BaTiF6 (P2/m)

The starting structure is that of LuF3 (P-3m1), with Lu replaced by equal parts of Ba and Ti in one ordered arrangement.

r2SCAN: meta-GGA DFT (VASP), gave the structure
HSE06: hybrid DFT (VASP), at the r2SCAN geometry
PBE: plane-wave DFT (VASP), relaxed for itself
PET-MAD-S 1.6: machine-learned potential, relaxed for itself

Computing times, on virtual CPUs of a shared server
Method | k-points | One run
r2SCAN (VASP) | 6×8×4 | not given
r2SCAN (GPAW) | 6×8×4 | 2.8 min on 6 CPUs
PBE (VASP) | 6×8×4 | not given
HSE06 (VASP) | 3×4×2 | not given
PET-MAD-S 1.6 | n/a | under 1 s on 1 CPU
One run is the wall time to compute the 8-atom cell from scratch, at fixed geometry with those k-points, plus any analysis of its bands, orbitals and charges, which differs between methods.

A machine-learned potential finds that this structure, once disturbed, distorts and gains at least 370 meV per atom.

The crystal is monoclinic (P2/m). Its primitive cell in POSCAR format:
BaTiF6
1.0
4.56 0 0.0834
0 3.5944 0
0.1396 0 7.4011
F Ti Ba
6 1 1
Direct
0.6629 0.5 0.1058
0.3798 0 0.2451
0 0 0
0.6202 0 0.7549
0.3371 0.5 0.8942
0 0.5 0.5
0.5 0 0
0.5 0.5 0.5

Ba has 8 F at 2.28 to 2.98 Å; Ti has 8 F at 1.88 to 2.28 Å.

Property | Method and value
Band gap (eV) | r2SCAN gives 1.65, HSE06 gives 2.90, PBE gives 1.43
Formation energy (eV/atom) | r2SCAN gives −3.482, PBE gives −3.203, PET-MAD-S 1.6 gives −3.494
Volume per atom (Å³) | r2SCAN gives 15.16, PBE gives 15.80, PET-MAD-S 1.6 gives 15.23

In r2SCAN the gap is direct; the valence edge is mainly F p and Ba p; the conduction edge is mainly Ti d. In GPAW, r2SCAN gives a band gap of 1.48 eV. TASK in the program GPAW has no result, as it didn't converge within the allowed steps.

At 0 K, PET-MAD-S 1.6 finds it unstable against strain.